Relaxed structures: CaF2

In CaF2, one Ca atom in 16 was replaced by Ti, Cd or Pb. All runs used one cell of 48 atoms, in which the atoms and the lattice relaxed.

CaF2 (Fm-3m), relaxed in vdW-DF3-opt1 (Quantum ESPRESSO):
{"group": "Fm-3m", "cell": {"a": 5.412}, "sites": [["Ca", "4a", 0, 0, 0], ["F", "8c", 0.25, 0.25, 0.25]]}

CaF2 (Fm-3m), relaxed in HSE12 (our DFT code):
{"group": "Fm-3m", "cell": {"a": 5.453}, "sites": [["Ca", "4a", 0, 0, 0], ["F", "8c", 0.25, 0.25, 0.25]]}

Ti substituting for Ca in CaF2 (Fm-3m), 1 in 16, spin-polarized, relaxed in HSE06 (our DFT code):
{"group": "Im-3m", "cell": {"a": 10.897}, "sites": [["Ca", "6b", 0, 0, 0.5], ["Ca", "24h", 0, 0.2486, 0.2486], ["F", "16f", 0.1214, 0.1214, 0.1214], ["F", "48k", 0.1252, 0.1252, 0.3743], ["Ti", "2a", 0, 0, 0]]}

Ti substituting for Ca in CaF2 (Fm-3m), 1 in 16, spin-polarized, relaxed in PBEsol (our DFT code):
{"group": "Im-3m", "cell": {"a": 10.802}, "sites": [["Ca", "6b", 0, 0, 0.5], ["Ca", "24h", 0, 0.2485, 0.2485], ["F", "16f", 0.121, 0.121, 0.121], ["F", "48k", 0.1253, 0.1253, 0.3743], ["Ti", "2a", 0, 0, 0]]}

Ti substituting for Ca in CaF2 (Fm-3m), 1 in 16, spin-polarized, relaxed in r2SCAN (our DFT code):
{"group": "Im-3m", "cell": {"a": 10.84}, "sites": [["Ca", "6b", 0, 0, 0.5], ["Ca", "24h", 0, 0.2486, 0.2486], ["F", "16f", 0.1213, 0.1213, 0.1213], ["F", "48k", 0.1253, 0.1253, 0.3744], ["Ti", "2a", 0, 0, 0]]}

Ti substituting for Ca in CaF2 (Fm-3m), 1 in 16, spin-polarized, relaxed in HSE12 (our DFT code):
{"group": "Im-3m", "cell": {"a": 10.869}, "sites": [["Ca", "6b", 0, 0, 0.5], ["Ca", "24h", 0, 0.2487, 0.2487], ["F", "16f", 0.1214, 0.1214, 0.1214], ["F", "48k", 0.1252, 0.1252, 0.3743], ["Ti", "2a", 0, 0, 0]]}

Ti substituting for Ca in CaF2 (Fm-3m), 1 in 16, spin-polarized, relaxed in LDA (CP2K):
{"group": "Im-3m", "cell": {"a": 10.69}, "sites": [["Ca", "6b", 0, 0, 0.5], ["Ca", "24h", 0, 0.2484, 0.2484], ["F", "16f", 0.1205, 0.1205, 0.1205], ["F", "48k", 0.1254, 0.1254, 0.3744], ["Ti", "2a", 0, 0, 0]]}

Cd substituting for Ca in CaF2 (Fm-3m), 1 in 16, relaxed in HSE06 (our DFT code):
{"group": "Im-3m", "cell": {"a": 10.929}, "sites": [["Ca", "6b", 0, 0, 0.5], ["Ca", "24h", 0, 0.2498, 0.2498], ["Cd", "2a", 0, 0, 0], ["F", "16f", 0.1246, 0.1246, 0.1246], ["F", "48k", 0.1251, 0.1251, 0.3749]]}

Cd substituting for Ca in CaF2 (Fm-3m), 1 in 16, relaxed in PBEsol (our DFT code):
{"group": "Im-3m", "cell": {"a": 10.837}, "sites": [["Ca", "6b", 0, 0, 0.5], ["Ca", "24h", 0, 0.2499, 0.2499], ["Cd", "2a", 0, 0, 0], ["F", "16f", 0.1248, 0.1248, 0.1248], ["F", "48k", 0.1251, 0.1251, 0.3749]]}

Cd substituting for Ca in CaF2 (Fm-3m), 1 in 16, relaxed in r2SCAN (our DFT code):
{"group": "Im-3m", "cell": {"a": 10.873}, "sites": [["Ca", "6b", 0, 0, 0.5], ["Ca", "24h", 0, 0.2498, 0.2498], ["Cd", "2a", 0, 0, 0], ["F", "16f", 0.1246, 0.1246, 0.1246], ["F", "48k", 0.1251, 0.1251, 0.3749]]}

Cd substituting for Ca in CaF2 (Fm-3m), 1 in 16, relaxed in HSE12 (our DFT code):
{"group": "Im-3m", "cell": {"a": 10.901}, "sites": [["Ca", "6b", 0, 0, 0.5], ["Ca", "24h", 0, 0.2498, 0.2498], ["Cd", "2a", 0, 0, 0], ["F", "16f", 0.1245, 0.1245, 0.1245], ["F", "48k", 0.1251, 0.1251, 0.3749]]}

Cd substituting for Ca in CaF2 (Fm-3m), 1 in 16, relaxed in LDA (CP2K):
{"group": "Im-3m", "cell": {"a": 10.733}, "sites": [["Ca", "6b", 0, 0, 0.5], ["Ca", "24h", 0, 0.2499, 0.2499], ["Cd", "2a", 0, 0, 0], ["F", "16f", 0.125, 0.125, 0.125], ["F", "48k", 0.125, 0.125, 0.3749]]}

Pb substituting for Ca in CaF2 (Fm-3m), 1 in 16, relaxed in HSE06 (our DFT code):
{"group": "Im-3m", "cell": {"a": 11.001}, "sites": [["Ca", "6b", 0, 0, 0.5], ["Ca", "24h", 0, 0.2522, 0.2522], ["F", "16f", 0.1314, 0.1314, 0.1314], ["F", "48k", 0.1238, 0.3754, 0.3754], ["Pb", "2a", 0, 0, 0]]}

Pb substituting for Ca in CaF2 (Fm-3m), 1 in 16, relaxed in PBEsol (our DFT code):
{"group": "Im-3m", "cell": {"a": 10.906}, "sites": [["Ca", "6b", 0, 0, 0.5], ["Ca", "24h", 0, 0.2522, 0.2522], ["F", "16f", 0.1316, 0.1316, 0.1316], ["F", "48k", 0.1239, 0.3754, 0.3754], ["Pb", "2a", 0, 0, 0]]}

Pb substituting for Ca in CaF2 (Fm-3m), 1 in 16, relaxed in r2SCAN (our DFT code):
{"group": "Im-3m", "cell": {"a": 10.944}, "sites": [["Ca", "6b", 0, 0, 0.5], ["Ca", "24h", 0, 0.2522, 0.2522], ["F", "16f", 0.1316, 0.1316, 0.1316], ["F", "48k", 0.1239, 0.3754, 0.3754], ["Pb", "2a", 0, 0, 0]]}

Pb substituting for Ca in CaF2 (Fm-3m), 1 in 16, relaxed in vdW-DF3-opt1 (Quantum ESPRESSO):
{"group": "Im-3m", "cell": {"a": 10.887}, "sites": [["Ca", "6b", 0, 0, 0.5], ["Ca", "24h", 0, 0.2522, 0.2522], ["F", "16f", 0.1315, 0.1315, 0.1315], ["F", "48k", 0.124, 0.3754, 0.3754], ["Pb", "2a", 0, 0, 0]]}

Pb substituting for Ca in CaF2 (Fm-3m), 1 in 16, relaxed in HSE12 (our DFT code):
{"group": "Im-3m", "cell": {"a": 10.973}, "sites": [["Ca", "6b", 0, 0, 0.5], ["Ca", "24h", 0, 0.2522, 0.2522], ["F", "16f", 0.1314, 0.1314, 0.1314], ["F", "48k", 0.1238, 0.3754, 0.3754], ["Pb", "2a", 0, 0, 0]]}

Pb substituting for Ca in CaF2 (Fm-3m), 1 in 16, relaxed in LDA (CP2K):
{"group": "Im-3m", "cell": {"a": 10.791}, "sites": [["Ca", "6b", 0, 0, 0.5], ["Ca", "24h", 0, 0.252, 0.252], ["F", "16f", 0.131, 0.131, 0.131], ["F", "48k", 0.1242, 0.3754, 0.3754], ["Pb", "2a", 0, 0, 0]]}
